Relaxed structures: Ga5PAs2Sb2

Hydrostatic pressure was applied to Ga5PAs2Sb2. The atoms and the lattice relaxed at each pressure.

Ga5PAs2Sb2 (R3m), at 1.5 GPa, relaxed in PBE (Quantum ESPRESSO):
{"group": "R3m", "cell": {"a": 4.127, "c": 50.662}, "sites": [["As", "3a", 0, 0, 0.3512], ["As", "3a", 0, 0, 0.7488], ["Ga", "3a", 0, 0, 0.0023], ["Ga", "3a", 0, 0, 0.2031], ["Ga", "3a", 0, 0, 0.4], ["Ga", "3a", 0, 0, 0.5967], ["Ga", "3a", 0, 0, 0.7974], ["P", "3a", 0, 0, 0.55], ["Sb", "3a", 0, 0, 0.1505], ["Sb", "3a", 0, 0, 0.9499]]}

Ga5PAs2Sb2 (R3m), at 3 GPa, relaxed in PBE (Quantum ESPRESSO):
{"group": "R3m", "cell": {"a": 4.094, "c": 50.298}, "sites": [["As", "3a", 0, 0, 0.3512], ["As", "3a", 0, 0, 0.7488], ["Ga", "3a", 0, 0, 0.0023], ["Ga", "3a", 0, 0, 0.2031], ["Ga", "3a", 0, 0, 0.4001], ["Ga", "3a", 0, 0, 0.5966], ["Ga", "3a", 0, 0, 0.7974], ["P", "3a", 0, 0, 0.5499], ["Sb", "3a", 0, 0, 0.1506], ["Sb", "3a", 0, 0, 0.95]]}

Ga5PAs2Sb2 (R3m), at 4.5 GPa, relaxed in PBE (Quantum ESPRESSO):
{"group": "R3m", "cell": {"a": 4.066, "c": 49.969}, "sites": [["As", "3a", 0, 0, 0.2512], ["As", "3a", 0, 0, 0.6488], ["Ga", "3a", 0, 0, 0.2026], ["Ga", "3a", 0, 0, 0.4035], ["Ga", "3a", 0, 0, 0.5999], ["Ga", "3a", 0, 0, 0.7968], ["Ga", "3a", 0, 0, 0.9977], ["P", "3a", 0, 0, 0.4502], ["Sb", "3a", 0, 0, 0.05], ["Sb", "3a", 0, 0, 0.8493]]}

Ga5PAs2Sb2 (R3m), at 6 GPa, relaxed in PBE (Quantum ESPRESSO):
{"group": "R3m", "cell": {"a": 4.039, "c": 49.665}, "sites": [["As", "3a", 0, 0, 0.2513], ["As", "3a", 0, 0, 0.6488], ["Ga", "3a", 0, 0, 0.2027], ["Ga", "3a", 0, 0, 0.4035], ["Ga", "3a", 0, 0, 0.5999], ["Ga", "3a", 0, 0, 0.7968], ["Ga", "3a", 0, 0, 0.9976], ["P", "3a", 0, 0, 0.4502], ["Sb", "3a", 0, 0, 0.0499], ["Sb", "3a", 0, 0, 0.8492]]}
